Relaxed structures: Ca2Cu6P5

In Ca2Cu6P5, one Ca atom in 4 was replaced by Cd or Hf. All runs used one cell of 26 atoms, in which the atoms and the lattice relaxed.

Ca2Cu6P5 (Fmmm), relaxed in r2SCAN (VASP):
{"group": "Fmmm", "cell": {"a": 5.646, "b": 5.65, "c": 24.432}, "sites": [["Ca", "8i", 0, 0, 0.3511], ["Cu", "8f", 0.25, 0.25, 0.25], ["Cu", "16j", 0.25, 0.25, 0.0535], ["P", "4b", 0, 0, 0.5], ["P", "8i", 0, 0, 0.1055], ["P", "8i", 0, 0, 0.1976]]}

Ca2Cu6P5 (started in Fmmm), relaxed in PBEsol (VASP) (doubtful: it relaxed to a cell whose proportions differ from the given one's by over 8%):
{"group": "I4/mmm", "cell": {"a": 3.959, "c": 24.293}, "sites": [["Ca", "4e", 0, 0, 0.3509], ["Cu", "4d", 0, 0.5, 0.25], ["Cu", "8g", 0, 0.5, 0.0537], ["P", "2b", 0, 0, 0.5], ["P", "4e", 0, 0, 0.1053], ["P", "4e", 0, 0, 0.1977]]}

Cd substituting for Ca in Ca2Cu6P5 (Fmmm), 1 in 4, relaxed in r2SCAN (VASP):
26
Lattice="4.015 4.015 0 4.0243 -4.0243 0 -2.0075 -2.0075 -12.0844" pbc="T T T"
P 0 0 -11.958
Cu 1.872 -4.021 -10.733
Cu 0.004 -2.152 -10.733
Cu 4.021 -1.872 -10.733
Cu 2.152 -0.004 -10.733
P 2.012 -2.012 -9.554
P 2.008 2.008 -9.552
Ca 0 0 -8.542
Cd 4.02 -0.005 -8.423
P 2.012 -2.012 -7.324
P 2.008 2.008 -7.316
Cu 4.014 -1.962 -6.099
Cu 2.062 -0.01 -6.099
Cu 5.977 0.001 -6.099
Cu 4.025 1.953 -6.099
P 0 0 -4.816
P 4.02 -0.005 -4.756
Ca 2.008 2.008 -3.662
Ca 2.012 -2.012 -3.558
P 0 0 -2.558
P 4.02 -0.005 -2.528
Cu 4.109 -2.022 -1.274
Cu 6.037 -0.094 -1.274
Cu 2.002 0.084 -1.274
Cu 3.931 2.013 -1.274
P 2.012 -2.012 -0.128

Cd substituting for Ca in Ca2Cu6P5 (Fmmm), 1 in 4, relaxed in PBEsol (VASP) (doubtful: it relaxed to a cell whose proportions differ from the given one's by over 8%):
26
Lattice="3.9808 3.9808 0 3.9923 -3.9923 0 -1.9904 -1.9904 -12.0146" pbc="T T T"
P 0 0 -11.885
Cu 1.872 -3.988 -10.677
Cu 0.004 -2.121 -10.677
Cu 3.988 -1.872 -10.677
Cu 2.121 -0.004 -10.677
P 1.996 -1.996 -9.505
P 1.99 1.99 -9.502
Ca 0 0 -8.482
Cd 3.987 -0.006 -8.371
P 1.996 -1.996 -7.277
P 1.99 1.99 -7.269
Cu 3.982 -1.954 -6.055
Cu 2.038 -0.01 -6.055
Cu 5.935 -0.001 -6.055
Cu 3.991 1.942 -6.055
P 0 0 -4.791
P 3.987 -0.006 -4.731
Ca 1.99 1.99 -3.642
Ca 1.996 -1.996 -3.544
P 0 0 -2.537
P 3.987 -0.006 -2.506
Cu 4.071 -2.007 -1.274
Cu 5.988 -0.09 -1.274
Cu 1.985 0.078 -1.274
Cu 3.903 1.995 -1.274
P 1.996 -1.996 -0.125

Hf substituting for Ca in Ca2Cu6P5 (Fmmm), 1 in 4, relaxed in r2SCAN (VASP):
26
Lattice="4.0256 4.0256 0 3.9799 -3.9799 0 -2.0128 -2.0128 -12.0565" pbc="T T T"
P 4.003 0.023 -11.767
Cu 2.162 -3.975 -10.738
Cu 3.975 -2.162 -10.738
Cu 0.005 -1.818 -10.738
Cu 1.818 -0.005 -10.738
P 1.99 -1.99 -9.464
P 2.013 2.013 -9.513
Hf 4.003 0.023 -9.027
Ca 0 0 -8.327
P 2.013 2.013 -7.305
P 1.99 -1.99 -7.249
Cu 4.021 -1.919 -6.053
Cu 2.061 0.041 -6.053
Cu 5.944 0.004 -6.053
Cu 3.984 1.964 -6.053
P 0 0 -4.785
P 4.003 0.023 -4.73
Ca 1.99 -1.99 -3.688
Ca 2.013 2.013 -3.514
P 0 0 -2.518
P 4.003 0.023 -2.48
Cu 3.863 -1.994 -1.268
Cu 1.986 -0.117 -1.268
Cu 6.019 0.163 -1.268
Cu 4.143 2.039 -1.268
P 2.013 2.013 -0.134

Hf substituting for Ca in Ca2Cu6P5 (Fmmm), 1 in 4, relaxed in PBEsol (VASP) (doubtful: it relaxed to a cell whose proportions differ from the given one's by over 8%):
26
Lattice="3.9674 3.9674 0 3.9264 -3.9264 0 -1.9837 -1.9837 -12.0626" pbc="T T T"
P 3.947 0.021 -11.847
Cu 2.072 -3.922 -10.731
Cu 3.922 -2.072 -10.731
Cu 0.004 -1.854 -10.731
Cu 1.854 -0.004 -10.731
P 1.963 -1.963 -9.469
P 1.984 1.984 -9.515
Hf 3.947 0.021 -8.793
Ca 0 0 -8.379
P 1.963 -1.963 -7.272
P 1.984 1.984 -7.321
Cu 3.958 -1.905 -6.086
Cu 2.021 0.031 -6.086
Cu 5.873 0.01 -6.086
Cu 3.936 1.946 -6.086
P 0 0 -4.798
P 3.947 0.021 -4.75
Ca 1.963 -1.963 -3.673
Ca 1.984 1.984 -3.559
P 0 0 -2.527
P 3.947 0.021 -2.488
Cu 3.851 -1.968 -1.266
Cu 1.958 -0.076 -1.266
Cu 5.936 0.117 -1.266
Cu 4.043 2.009 -1.266
P 1.984 1.984 -0.09
